Relaxed structures: C6H6

Biaxial strain was applied to C6H6 in the (001) plane. Positive strain is tensile. The atoms and the rest of the lattice relaxed, so that the only stress is the imposed one.

C6H6 (P21/c), relaxed in HSE06+D3 (VASP):
{"group": "P2_1/c", "cell": {"a": 5.626, "b": 5.558, "c": 7.849, "beta": 111.18}, "sites": [["C", "4e", 0.0784, 0.194, 0.119], ["C", "4e", 0.1758, 0.6714, 0.4935], ["C", "4e", 0.2541, 0.0225, 0.1123], ["H", "4e", 0.1371, 0.1555, 0.7124], ["H", "4e", 0.3124, 0.6949, 0.9871], ["H", "4e", 0.4528, 0.0403, 0.1992]]}

C6H6 (P21/c), relaxed in rVV10 (our DFT code):
{"group": "P2_1/c", "cell": {"a": 5.562, "b": 5.516, "c": 7.71, "beta": 111.23}, "sites": [["C", "4e", 0.0803, 0.1976, 0.1216], ["C", "4e", 0.1789, 0.6749, 0.4941], ["C", "4e", 0.2592, 0.0225, 0.1155], ["H", "4e", 0.1406, 0.1492, 0.7167], ["H", "4e", 0.3178, 0.689, 0.9879], ["H", "4e", 0.4615, 0.0406, 0.2048]]}

C6H6 (P21/c), relaxed in r2SCAN+D3(BJ)-ATM (our DFT code):
{"group": "P2_1/c", "cell": {"a": 5.573, "b": 5.532, "c": 7.729, "beta": 110.45}, "sites": [["C", "4e", 0.0782, 0.1957, 0.1199], ["C", "4e", 0.1769, 0.6736, 0.4935], ["C", "4e", 0.2552, 0.022, 0.1132], ["H", "4e", 0.1367, 0.1527, 0.7139], ["H", "4e", 0.3143, 0.6914, 0.987], ["H", "4e", 0.4543, 0.0394, 0.2008]]}

C6H6 (P21/c), -3% biaxial strain in the (001) plane, relaxed in HSE06+D3 (VASP):
{"group": "P2_1/c", "cell": {"a": 5.464, "b": 5.396, "c": 8.077, "beta": 110.33}, "sites": [["C", "4e", 0.076, 0.194, 0.1202], ["C", "4e", 0.1805, 0.6773, 0.4939], ["C", "4e", 0.2566, 0.0167, 0.1138], ["H", "4e", 0.1328, 0.1557, 0.7146], ["H", "4e", 0.321, 0.6844, 0.9881], ["H", "4e", 0.4571, 0.0302, 0.2023]]}

C6H6 (P21/c), -3% biaxial strain in the (001) plane, relaxed in rVV10 (our DFT code):
{"group": "P2_1/c", "cell": {"a": 5.393, "b": 5.351, "c": 7.966, "beta": 110.4}, "sites": [["C", "4e", 0.0769, 0.1974, 0.1227], ["C", "4e", 0.185, 0.68, 0.4945], ["C", "4e", 0.262, 0.0174, 0.117], ["H", "4e", 0.1344, 0.1497, 0.7189], ["H", "4e", 0.3289, 0.6801, 0.9889], ["H", "4e", 0.4664, 0.0317, 0.2077]]}

C6H6 (P21/c), -3% biaxial strain in the (001) plane, relaxed in r2SCAN+D3(BJ) (our DFT code):
{"group": "P2_1/c", "cell": {"a": 5.374, "b": 5.331, "c": 7.935, "beta": 109.92}, "sites": [["C", "4e", 0.0765, 0.1965, 0.1223], ["C", "4e", 0.1836, 0.6802, 0.4939], ["C", "4e", 0.2601, 0.0163, 0.116], ["H", "4e", 0.1333, 0.1515, 0.7183], ["H", "4e", 0.3262, 0.6797, 0.9878], ["H", "4e", 0.4629, 0.0296, 0.2059]]}

C6H6 (P21/c), -3% biaxial strain in the (001) plane, relaxed in r2SCAN+D3(BJ)-ATM (our DFT code):
{"group": "P2_1/c", "cell": {"a": 5.409, "b": 5.365, "c": 7.954, "beta": 109.85}, "sites": [["C", "4e", 0.0765, 0.1957, 0.1215], ["C", "4e", 0.1821, 0.6793, 0.4937], ["C", "4e", 0.2586, 0.0164, 0.115], ["H", "4e", 0.1334, 0.1529, 0.7169], ["H", "4e", 0.3236, 0.6813, 0.9874], ["H", "4e", 0.4602, 0.0298, 0.2042]]}

C6H6 (P21/c), -1.5% biaxial strain in the (001) plane, relaxed in HSE06+D3 (VASP):
{"group": "P2_1/c", "cell": {"a": 5.549, "b": 5.479, "c": 7.953, "beta": 110.93}, "sites": [["C", "4e", 0.0782, 0.1929, 0.1209], ["C", "4e", 0.1774, 0.6746, 0.4933], ["C", "4e", 0.2557, 0.0183, 0.1139], ["H", "4e", 0.1368, 0.1575, 0.7158], ["H", "4e", 0.3155, 0.6894, 0.9867], ["H", "4e", 0.4554, 0.0329, 0.2022]]}

C6H6 (P21/c), -1.5% biaxial strain in the (001) plane, relaxed in rVV10 (our DFT code):
{"group": "P2_1/c", "cell": {"a": 5.476, "b": 5.434, "c": 7.806, "beta": 110.5}, "sites": [["C", "4e", 0.0785, 0.1993, 0.1207], ["C", "4e", 0.1818, 0.6778, 0.4946], ["C", "4e", 0.2604, 0.0214, 0.1152], ["H", "4e", 0.1373, 0.1462, 0.7153], ["H", "4e", 0.3231, 0.6838, 0.989], ["H", "4e", 0.4635, 0.0387, 0.2042]]}

C6H6 (P21/c), -1.5% biaxial strain in the (001) plane, relaxed in r2SCAN+D3(BJ) (our DFT code):
{"group": "P2_1/c", "cell": {"a": 5.456, "b": 5.414, "c": 7.807, "beta": 110.14}, "sites": [["C", "4e", 0.0775, 0.1971, 0.1212], ["C", "4e", 0.1808, 0.6775, 0.4939], ["C", "4e", 0.2584, 0.0196, 0.1148], ["H", "4e", 0.1353, 0.1503, 0.7163], ["H", "4e", 0.3213, 0.6846, 0.9876], ["H", "4e", 0.4599, 0.0354, 0.2037]]}

C6H6 (P21/c), -1.5% biaxial strain in the (001) plane, relaxed in r2SCAN+D3(BJ)-ATM (our DFT code):
{"group": "P2_1/c", "cell": {"a": 5.492, "b": 5.448, "c": 7.834, "beta": 110.17}, "sites": [["C", "4e", 0.0778, 0.1954, 0.1212], ["C", "4e", 0.1791, 0.6765, 0.4933], ["C", "4e", 0.257, 0.0188, 0.1142], ["H", "4e", 0.1359, 0.1533, 0.7163], ["H", "4e", 0.3183, 0.6862, 0.9865], ["H", "4e", 0.4575, 0.0339, 0.2027]]}

C6H6 (P21/c), +1.5% biaxial strain in the (001) plane, relaxed in HSE06+D3 (VASP):
{"group": "P2_1/c", "cell": {"a": 5.718, "b": 5.646, "c": 7.746, "beta": 111.78}, "sites": [["C", "4e", 0.0802, 0.1946, 0.1172], ["C", "4e", 0.1726, 0.6693, 0.4938], ["C", "4e", 0.2528, 0.0252, 0.1108], ["H", "4e", 0.1404, 0.1542, 0.7091], ["H", "4e", 0.3067, 0.6987, 0.9876], ["H", "4e", 0.4504, 0.045, 0.1966]]}

C6H6 (P21/c), +1.5% biaxial strain in the (001) plane, relaxed in rVV10 (our DFT code):
{"group": "P2_1/c", "cell": {"a": 5.644, "b": 5.599, "c": 7.618, "beta": 111.73}, "sites": [["C", "4e", 0.0815, 0.1969, 0.1211], ["C", "4e", 0.1762, 0.6723, 0.4939], ["C", "4e", 0.2578, 0.0244, 0.1149], ["H", "4e", 0.1428, 0.1503, 0.7158], ["H", "4e", 0.313, 0.6936, 0.9875], ["H", "4e", 0.4589, 0.0439, 0.2035]]}

C6H6 (P21/c), +1.5% biaxial strain in the (001) plane, relaxed in r2SCAN+D3(BJ) (our DFT code):
{"group": "P2_1/c", "cell": {"a": 5.624, "b": 5.579, "c": 7.621, "beta": 110.91}, "sites": [["C", "4e", 0.0792, 0.1963, 0.1197], ["C", "4e", 0.1756, 0.672, 0.4937], ["C", "4e", 0.2548, 0.0242, 0.1132], ["H", "4e", 0.1385, 0.1515, 0.7134], ["H", "4e", 0.3119, 0.6943, 0.9872], ["H", "4e", 0.4537, 0.0434, 0.2006]]}

C6H6 (P21/c), +1.5% biaxial strain in the (001) plane, relaxed in r2SCAN+D3(BJ)-ATM (our DFT code):
{"group": "P2_1/c", "cell": {"a": 5.661, "b": 5.614, "c": 7.639, "beta": 110.76}, "sites": [["C", "4e", 0.0785, 0.1958, 0.1185], ["C", "4e", 0.1745, 0.6709, 0.4938], ["C", "4e", 0.253, 0.0248, 0.112], ["H", "4e", 0.1372, 0.1523, 0.7112], ["H", "4e", 0.3099, 0.6962, 0.9874], ["H", "4e", 0.4504, 0.0444, 0.1985]]}

C6H6 (P21/c), +3% biaxial strain in the (001) plane, relaxed in HSE06+D3 (VASP):
{"group": "P2_1/c", "cell": {"a": 5.805, "b": 5.729, "c": 7.652, "beta": 112.36}, "sites": [["C", "4e", 0.0806, 0.1945, 0.1161], ["C", "4e", 0.1706, 0.6662, 0.4939], ["C", "4e", 0.2512, 0.0282, 0.1097], ["H", "4e", 0.1412, 0.1542, 0.7069], ["H", "4e", 0.3031, 0.7042, 0.9875], ["H", "4e", 0.4476, 0.0503, 0.1946]]}

C6H6 (P21/c), +3% biaxial strain in the (001) plane, relaxed in rVV10 (our DFT code):
{"group": "P2_1/c", "cell": {"a": 5.729, "b": 5.682, "c": 7.519, "beta": 112.04}, "sites": [["C", "4e", 0.0803, 0.1988, 0.1177], ["C", "4e", 0.1752, 0.6687, 0.4951], ["C", "4e", 0.2556, 0.0298, 0.1127], ["H", "4e", 0.1407, 0.1468, 0.7097], ["H", "4e", 0.3112, 0.7, 0.9896], ["H", "4e", 0.4549, 0.0535, 0.1995]]}

C6H6 (P21/c), +3% biaxial strain in the (001) plane, relaxed in r2SCAN+D3(BJ) (our DFT code):
{"group": "P2_1/c", "cell": {"a": 5.709, "b": 5.661, "c": 7.55, "beta": 111.29}, "sites": [["C", "4e", 0.0788, 0.1965, 0.1178], ["C", "4e", 0.1739, 0.6687, 0.4942], ["C", "4e", 0.2528, 0.0276, 0.1118], ["H", "4e", 0.1379, 0.1509, 0.7098], ["H", "4e", 0.3089, 0.7, 0.9881], ["H", "4e", 0.45, 0.0494, 0.1979]]}

C6H6 (P21/c), +3% biaxial strain in the (001) plane, relaxed in r2SCAN+D3(BJ)-ATM (our DFT code):
{"group": "P2_1/c", "cell": {"a": 5.747, "b": 5.697, "c": 7.579, "beta": 111.32}, "sites": [["C", "4e", 0.0788, 0.1948, 0.1179], ["C", "4e", 0.1724, 0.6677, 0.4936], ["C", "4e", 0.2513, 0.0269, 0.1113], ["H", "4e", 0.1379, 0.154, 0.7101], ["H", "4e", 0.3062, 0.7019, 0.987], ["H", "4e", 0.4474, 0.0482, 0.1972]]}

C6H6 (P21/c), +3% biaxial strain in the (001) plane, other dimensions held, relaxed in HSE06+D3 (VASP):
{"group": "P2_1/c", "cell": {"a": 5.805, "b": 5.729, "c": 7.891, "beta": 112.02}, "sites": [["C", "4e", 0.0776, 0.1903, 0.1171], ["C", "4e", 0.1716, 0.6647, 0.4932], ["C", "4e", 0.2493, 0.0255, 0.1101], ["H", "4e", 0.136, 0.1617, 0.7088], ["H", "4e", 0.3051, 0.7069, 0.9866], ["H", "4e", 0.4441, 0.0455, 0.1953]]}

C6H6 (P21/c), +3% biaxial strain in the (001) plane, other dimensions held, relaxed in rVV10 (our DFT code):
{"group": "P2_1/c", "cell": {"a": 5.729, "b": 5.682, "c": 7.741, "beta": 111.81}, "sites": [["C", "4e", 0.0787, 0.194, 0.1196], ["C", "4e", 0.1753, 0.6678, 0.4936], ["C", "4e", 0.2541, 0.026, 0.1131], ["H", "4e", 0.1379, 0.1553, 0.713], ["H", "4e", 0.3115, 0.7016, 0.9873], ["H", "4e", 0.4523, 0.0467, 0.2004]]}

C6H6 (P21/c), +3% biaxial strain in the (001) plane, other dimensions held, relaxed in r2SCAN+D3(BJ) (our DFT code):
{"group": "P2_1/c", "cell": {"a": 5.709, "b": 5.661, "c": 7.74, "beta": 111.31}, "sites": [["C", "4e", 0.0779, 0.1934, 0.1184], ["C", "4e", 0.1742, 0.6678, 0.4933], ["C", "4e", 0.2522, 0.0254, 0.1115], ["H", "4e", 0.1363, 0.1565, 0.711], ["H", "4e", 0.3095, 0.7016, 0.9866], ["H", "4e", 0.4489, 0.0456, 0.1977]]}

C6H6 (P21/c), +3% biaxial strain in the (001) plane, other dimensions held, relaxed in r2SCAN+D3(BJ)-ATM (our DFT code):
{"group": "P2_1/c", "cell": {"a": 5.747, "b": 5.697, "c": 7.759, "beta": 111.23}, "sites": [["C", "4e", 0.0773, 0.1918, 0.1185], ["C", "4e", 0.1729, 0.6667, 0.4929], ["C", "4e", 0.2503, 0.0249, 0.1112], ["H", "4e", 0.1354, 0.1594, 0.7112], ["H", "4e", 0.3072, 0.7035, 0.986], ["H", "4e", 0.4456, 0.0445, 0.1972]]}
